Magnetic moments of EuIr4In2Si4 (I-42m)

The starting structure is that of EuIn2Ir4Ge4 (I-42m), with Ge replaced by Si.

Method
VASP relaxed the atoms and the lattice in PBE+U, with PBE PAW potentials (Si, In_d, Eu, Ir), a 520 eV cutoff, Gaussian smearing of 0.1 eV, U = 6 eV on Eu f and 4×4×3 k-points along the computed cell's own vectors. The spins are collinear and spin–orbit coupling is left out, so no moment has an orbital part. An atom's moment is the part within a sphere round it, so the atoms' moments needn't add up to the cell's. In a test, a search of spin orders like the one below ended with antiparallel spins for three in four known antiferromagnets, and with parallel ones for seven in eight ferromagnets.

Computing times, on virtual CPUs of a shared server
Method | k-points | Work | Runs | Total CPU time
PBE+U (VASP) | 4×4×3 | 1 cell of 22 atoms, relaxed | 9 | 31 h
A total includes any relaxation, mostly from another method's geometry, and further runs for band edges, spin states, other properties or references, whose cells and meshes can differ.

The PBE+U formation energy is against the pure elements, each relaxed by the same method, and has no fitted corrections. In a test on known compounds, such values lay typically 0.05 eV per atom from measured enthalpies, and over 0.18 in one case of ten. It doesn't show whether the crystal is stable against other compounds.

Structure
The crystal is tetragonal (I-42m). Its 22-atom cell in JSON:
{"lattice_angstrom": [[6.9753, 0.0, 0.0], [0.0, -6.9753, 0.0], [0.0, 0.0, -8.3651]], "species": ["Si", "Si", "Si", "Si", "Si", "Si", "Si", "Si", "In", "In", "In", "In", "Eu", "Eu", "Ir", "Ir", "Ir", "Ir", "Ir", "Ir", "Ir", "Ir"], "fractional": [[0.3175, 0.6825, 0.1894], [0.1825, 0.8175, 0.6894], [0.1825, 0.1825, 0.3106], [0.8175, 0.8175, 0.3106], [0.8175, 0.1825, 0.6894], [0.6825, 0.3175, 0.1894], [0.6825, 0.6825, 0.8106], [0.3175, 0.3175, 0.8106], [0.0, 0.5, 0.0], [0.5, 0.0, 0.0], [0.5, 0.0, 0.5], [0.0, 0.5, 0.5], [0.0, 0.0, 0.0], [0.5, 0.5, 0.5], [0.8463, 0.8463, 0.6131], [0.1537, 0.1537, 0.6131], [0.1537, 0.8463, 0.3869], [0.3463, 0.6537, 0.8869], [0.3463, 0.3463, 0.1131], [0.6537, 0.6537, 0.1131], [0.6537, 0.3463, 0.8869], [0.8463, 0.1537, 0.3869]]}

Spin moments in μB, in the same order of atoms:
PBE+U: 0.00 0.00 0.00 0.00 0.00 0.00 0.00 0.00 0.00 0.00 0.00 0.00 6.70 −6.70 0.01 0.01 0.01 −0.01 −0.01 −0.01 −0.01 0.01

Results
Net spin moment of the 22-atom cell: PBE+U gives 0.00 μB
Formation energy: PBE+U gives −0.647 eV/atom
Volume: PBE+U gives 18.50 Å³ per atom

In PBE+U the state given has antiparallel spins that cancel, and no gap or one of under 0.1 eV. Its spins started with sizes of 7 μB on Eu. The cell was doubled to hold this order. The crystal was first relaxed from a start with parallel spins, and two other patterns of signs were then tried at that geometry. The lower lay 2 meV per atom of Eu below the first state, so it was relaxed in its turn and is the one given. The first had parallel spins, with a net moment of 14.03 μB for this cell. So small a difference leaves the true order open. The relaxation kept the symmetry of the atoms and their starting spins. Any distortions of under 0.02 Å were then averaged out.